Relaxed structures: InAl5P3Sb3

Biaxial strain was applied to InAl5P3Sb3 in the (0001) plane. Positive strain is tensile. The atoms and the rest of the lattice relaxed, so that the only stress is the imposed one.

InAl5P3Sb3 (P3m1), relaxed in PBEsol (VASP):
{"group": "P3m1", "cell": {"a": 4.138, "c": 20.541}, "sites": [["Al", "1a", 0, 0, 0.5077], ["Al", "1b", "1/3", "2/3", 0.1811], ["Al", "1b", "1/3", "2/3", 0.6551], ["Al", "1c", "2/3", "1/3", 0.3283], ["Al", "1c", "2/3", "1/3", 0.8345], ["In", "1a", 0, 0, 0.9898], ["P", "1a", 0, 0, 0.8663], ["P", "1b", "1/3", "2/3", 0.5396], ["P", "1c", "2/3", "1/3", 0.2126], ["Sb", "1a", 0, 0, 0.3781], ["Sb", "1b", "1/3", "2/3", 0.0519], ["Sb", "1c", "2/3", "1/3", 0.7051]]}

InAl5P3Sb3 (P3m1), relaxed in mBEEF (VASP):
{"group": "P3m1", "cell": {"a": 4.142, "c": 20.542}, "sites": [["Al", "1a", 0, 0, 0.5073], ["Al", "1b", "1/3", "2/3", 0.1801], ["Al", "1b", "1/3", "2/3", 0.6556], ["Al", "1c", "2/3", "1/3", 0.3286], ["Al", "1c", "2/3", "1/3", 0.8343], ["In", "1a", 0, 0, 0.9906], ["P", "1a", 0, 0, 0.8665], ["P", "1b", "1/3", "2/3", 0.5403], ["P", "1c", "2/3", "1/3", 0.2131], ["Sb", "1a", 0, 0, 0.3779], ["Sb", "1b", "1/3", "2/3", 0.051], ["Sb", "1c", "2/3", "1/3", 0.7048]]}

InAl5P3Sb3 (P3m1), -1.6% biaxial strain in the (0001) plane, relaxed in r2SCAN (VASP):
{"group": "P3m1", "cell": {"a": 4.083, "c": 20.751}, "sites": [["Al", "1a", 0, 0, 0.507], ["Al", "1b", "1/3", "2/3", 0.1804], ["Al", "1b", "1/3", "2/3", 0.6546], ["Al", "1c", "2/3", "1/3", 0.3278], ["Al", "1c", "2/3", "1/3", 0.8338], ["In", "1a", 0, 0, 0.9892], ["P", "1a", 0, 0, 0.8667], ["P", "1b", "1/3", "2/3", 0.5403], ["P", "1c", "2/3", "1/3", 0.2134], ["Sb", "1a", 0, 0, 0.3787], ["Sb", "1b", "1/3", "2/3", 0.0526], ["Sb", "1c", "2/3", "1/3", 0.7056]]}

InAl5P3Sb3 (P3m1), -1.6% biaxial strain in the (0001) plane, relaxed in PBEsol (VASP):
{"group": "P3m1", "cell": {"a": 4.071, "c": 20.731}, "sites": [["Al", "1a", 0, 0, 0.5072], ["Al", "1b", "1/3", "2/3", 0.1808], ["Al", "1b", "1/3", "2/3", 0.6543], ["Al", "1c", "2/3", "1/3", 0.3277], ["Al", "1c", "2/3", "1/3", 0.8339], ["In", "1a", 0, 0, 0.9887], ["P", "1a", 0, 0, 0.8666], ["P", "1b", "1/3", "2/3", 0.54], ["P", "1c", "2/3", "1/3", 0.2131], ["Sb", "1a", 0, 0, 0.379], ["Sb", "1b", "1/3", "2/3", 0.0528], ["Sb", "1c", "2/3", "1/3", 0.7059]]}

InAl5P3Sb3 (P3m1), -1.6% biaxial strain in the (0001) plane, relaxed in mBEEF (VASP):
{"group": "P3m1", "cell": {"a": 4.076, "c": 20.7}, "sites": [["Al", "1a", 0, 0, 0.5068], ["Al", "1b", "1/3", "2/3", 0.18], ["Al", "1b", "1/3", "2/3", 0.6547], ["Al", "1c", "2/3", "1/3", 0.3278], ["Al", "1c", "2/3", "1/3", 0.8339], ["In", "1a", 0, 0, 0.99], ["P", "1a", 0, 0, 0.867], ["P", "1b", "1/3", "2/3", 0.5404], ["P", "1c", "2/3", "1/3", 0.2134], ["Sb", "1a", 0, 0, 0.3785], ["Sb", "1b", "1/3", "2/3", 0.0521], ["Sb", "1c", "2/3", "1/3", 0.7055]]}

InAl5P3Sb3 (P3m1), -0.8% biaxial strain in the (0001) plane, relaxed in r2SCAN (VASP):
{"group": "P3m1", "cell": {"a": 4.116, "c": 20.665}, "sites": [["Al", "1a", 0, 0, 0.5071], ["Al", "1b", "1/3", "2/3", 0.1804], ["Al", "1b", "1/3", "2/3", 0.6549], ["Al", "1c", "2/3", "1/3", 0.328], ["Al", "1c", "2/3", "1/3", 0.8341], ["In", "1a", 0, 0, 0.9899], ["P", "1a", 0, 0, 0.8666], ["P", "1b", "1/3", "2/3", 0.5402], ["P", "1c", "2/3", "1/3", 0.2132], ["Sb", "1a", 0, 0, 0.3783], ["Sb", "1b", "1/3", "2/3", 0.0521], ["Sb", "1c", "2/3", "1/3", 0.7052]]}

InAl5P3Sb3 (P3m1), -0.8% biaxial strain in the (0001) plane, relaxed in PBEsol (VASP):
{"group": "P3m1", "cell": {"a": 4.104, "c": 20.636}, "sites": [["Al", "1a", 0, 0, 0.5074], ["Al", "1b", "1/3", "2/3", 0.181], ["Al", "1b", "1/3", "2/3", 0.6547], ["Al", "1c", "2/3", "1/3", 0.328], ["Al", "1c", "2/3", "1/3", 0.8342], ["In", "1a", 0, 0, 0.9892], ["P", "1a", 0, 0, 0.8665], ["P", "1b", "1/3", "2/3", 0.5398], ["P", "1c", "2/3", "1/3", 0.2129], ["Sb", "1a", 0, 0, 0.3786], ["Sb", "1b", "1/3", "2/3", 0.0523], ["Sb", "1c", "2/3", "1/3", 0.7055]]}

InAl5P3Sb3 (P3m1), -0.8% biaxial strain in the (0001) plane, relaxed in mBEEF (VASP):
{"group": "P3m1", "cell": {"a": 4.109, "c": 20.619}, "sites": [["Al", "1a", 0, 0, 0.5071], ["Al", "1b", "1/3", "2/3", 0.18], ["Al", "1b", "1/3", "2/3", 0.6551], ["Al", "1c", "2/3", "1/3", 0.3282], ["Al", "1c", "2/3", "1/3", 0.8341], ["In", "1a", 0, 0, 0.9903], ["P", "1a", 0, 0, 0.8667], ["P", "1b", "1/3", "2/3", 0.5404], ["P", "1c", "2/3", "1/3", 0.2132], ["Sb", "1a", 0, 0, 0.3782], ["Sb", "1b", "1/3", "2/3", 0.0516], ["Sb", "1c", "2/3", "1/3", 0.7052]]}

InAl5P3Sb3 (P3m1), +0.8% biaxial strain in the (0001) plane, relaxed in r2SCAN (VASP):
{"group": "P3m1", "cell": {"a": 4.182, "c": 20.502}, "sites": [["Al", "1a", 0, 0, 0.5074], ["Al", "1b", "1/3", "2/3", 0.1806], ["Al", "1b", "1/3", "2/3", 0.6556], ["Al", "1c", "2/3", "1/3", 0.3286], ["Al", "1c", "2/3", "1/3", 0.8346], ["In", "1a", 0, 0, 0.9909], ["P", "1a", 0, 0, 0.8664], ["P", "1b", "1/3", "2/3", 0.5399], ["P", "1c", "2/3", "1/3", 0.2128], ["Sb", "1a", 0, 0, 0.3774], ["Sb", "1b", "1/3", "2/3", 0.0513], ["Sb", "1c", "2/3", "1/3", 0.7045]]}

InAl5P3Sb3 (P3m1), +0.8% biaxial strain in the (0001) plane, relaxed in PBEsol (VASP):
{"group": "P3m1", "cell": {"a": 4.171, "c": 20.45}, "sites": [["Al", "1a", 0, 0, 0.5079], ["Al", "1b", "1/3", "2/3", 0.1812], ["Al", "1b", "1/3", "2/3", 0.6555], ["Al", "1c", "2/3", "1/3", 0.3286], ["Al", "1c", "2/3", "1/3", 0.8348], ["In", "1a", 0, 0, 0.9903], ["P", "1a", 0, 0, 0.8661], ["P", "1b", "1/3", "2/3", 0.5395], ["P", "1c", "2/3", "1/3", 0.2124], ["Sb", "1a", 0, 0, 0.3777], ["Sb", "1b", "1/3", "2/3", 0.0514], ["Sb", "1c", "2/3", "1/3", 0.7047]]}

InAl5P3Sb3 (P3m1), +0.8% biaxial strain in the (0001) plane, relaxed in mBEEF (VASP):
{"group": "P3m1", "cell": {"a": 4.175, "c": 20.462}, "sites": [["Al", "1a", 0, 0, 0.5074], ["Al", "1b", "1/3", "2/3", 0.1802], ["Al", "1b", "1/3", "2/3", 0.6559], ["Al", "1c", "2/3", "1/3", 0.3288], ["Al", "1c", "2/3", "1/3", 0.8345], ["In", "1a", 0, 0, 0.9912], ["P", "1a", 0, 0, 0.8664], ["P", "1b", "1/3", "2/3", 0.5401], ["P", "1c", "2/3", "1/3", 0.2129], ["Sb", "1a", 0, 0, 0.3774], ["Sb", "1b", "1/3", "2/3", 0.0507], ["Sb", "1c", "2/3", "1/3", 0.7045]]}

InAl5P3Sb3 (P3m1), +1.6% biaxial strain in the (0001) plane, relaxed in r2SCAN (VASP):
{"group": "P3m1", "cell": {"a": 4.215, "c": 20.424}, "sites": [["Al", "1a", 0, 0, 0.5076], ["Al", "1b", "1/3", "2/3", 0.1808], ["Al", "1b", "1/3", "2/3", 0.6559], ["Al", "1c", "2/3", "1/3", 0.329], ["Al", "1c", "2/3", "1/3", 0.8347], ["In", "1a", 0, 0, 0.9913], ["P", "1a", 0, 0, 0.8662], ["P", "1b", "1/3", "2/3", 0.5397], ["P", "1c", "2/3", "1/3", 0.2127], ["Sb", "1a", 0, 0, 0.377], ["Sb", "1b", "1/3", "2/3", 0.0509], ["Sb", "1c", "2/3", "1/3", 0.7041]]}

InAl5P3Sb3 (P3m1), +1.6% biaxial strain in the (0001) plane, relaxed in PBEsol (VASP):
{"group": "P3m1", "cell": {"a": 4.204, "c": 20.363}, "sites": [["Al", "1a", 0, 0, 0.5081], ["Al", "1b", "1/3", "2/3", 0.1813], ["Al", "1b", "1/3", "2/3", 0.6559], ["Al", "1c", "2/3", "1/3", 0.3289], ["Al", "1c", "2/3", "1/3", 0.8351], ["In", "1a", 0, 0, 0.9908], ["P", "1a", 0, 0, 0.866], ["P", "1b", "1/3", "2/3", 0.5393], ["P", "1c", "2/3", "1/3", 0.2122], ["Sb", "1a", 0, 0, 0.3773], ["Sb", "1b", "1/3", "2/3", 0.0509], ["Sb", "1c", "2/3", "1/3", 0.7044]]}

InAl5P3Sb3 (P3m1), +1.6% biaxial strain in the (0001) plane, relaxed in mBEEF (VASP):
{"group": "P3m1", "cell": {"a": 4.208, "c": 20.38}, "sites": [["Al", "1a", 0, 0, 0.5074], ["Al", "1b", "1/3", "2/3", 0.1804], ["Al", "1b", "1/3", "2/3", 0.6561], ["Al", "1c", "2/3", "1/3", 0.329], ["Al", "1c", "2/3", "1/3", 0.8347], ["In", "1a", 0, 0, 0.992], ["P", "1a", 0, 0, 0.8666], ["P", "1b", "1/3", "2/3", 0.5398], ["P", "1c", "2/3", "1/3", 0.2126], ["Sb", "1a", 0, 0, 0.3768], ["Sb", "1b", "1/3", "2/3", 0.0505], ["Sb", "1c", "2/3", "1/3", 0.704]]}

InAl5P3Sb3 (P3m1), +1.6% biaxial strain in the (0001) plane, other dimensions held, relaxed in r2SCAN (VASP):
{"group": "P3m1", "cell": {"a": 4.215, "c": 20.583}, "sites": [["Al", "1a", 0, 0, 0.5074], ["Al", "1b", "1/3", "2/3", 0.1805], ["Al", "1b", "1/3", "2/3", 0.6558], ["Al", "1c", "2/3", "1/3", 0.3288], ["Al", "1c", "2/3", "1/3", 0.8345], ["In", "1a", 0, 0, 0.9912], ["P", "1a", 0, 0, 0.8665], ["P", "1b", "1/3", "2/3", 0.54], ["P", "1c", "2/3", "1/3", 0.213], ["Sb", "1a", 0, 0, 0.3772], ["Sb", "1b", "1/3", "2/3", 0.051], ["Sb", "1c", "2/3", "1/3", 0.7042]]}

InAl5P3Sb3 (P3m1), +1.6% biaxial strain in the (0001) plane, other dimensions held, relaxed in PBEsol (VASP):
{"group": "P3m1", "cell": {"a": 4.204, "c": 20.541}, "sites": [["Al", "1a", 0, 0, 0.5078], ["Al", "1b", "1/3", "2/3", 0.181], ["Al", "1b", "1/3", "2/3", 0.6557], ["Al", "1c", "2/3", "1/3", 0.3287], ["Al", "1c", "2/3", "1/3", 0.8348], ["In", "1a", 0, 0, 0.9906], ["P", "1a", 0, 0, 0.8664], ["P", "1b", "1/3", "2/3", 0.5397], ["P", "1c", "2/3", "1/3", 0.2125], ["Sb", "1a", 0, 0, 0.3774], ["Sb", "1b", "1/3", "2/3", 0.051], ["Sb", "1c", "2/3", "1/3", 0.7045]]}

InAl5P3Sb3 (P3m1), +1.6% biaxial strain in the (0001) plane, other dimensions held, relaxed in mBEEF (VASP):
{"group": "P3m1", "cell": {"a": 4.208, "c": 20.54}, "sites": [["Al", "1a", 0, 0, 0.5074], ["Al", "1b", "1/3", "2/3", 0.1801], ["Al", "1b", "1/3", "2/3", 0.6561], ["Al", "1c", "2/3", "1/3", 0.329], ["Al", "1c", "2/3", "1/3", 0.8344], ["In", "1a", 0, 0, 0.9914], ["P", "1a", 0, 0, 0.8666], ["P", "1b", "1/3", "2/3", 0.5403], ["P", "1c", "2/3", "1/3", 0.213], ["Sb", "1a", 0, 0, 0.3772], ["Sb", "1b", "1/3", "2/3", 0.0504], ["Sb", "1c", "2/3", "1/3", 0.7042]]}
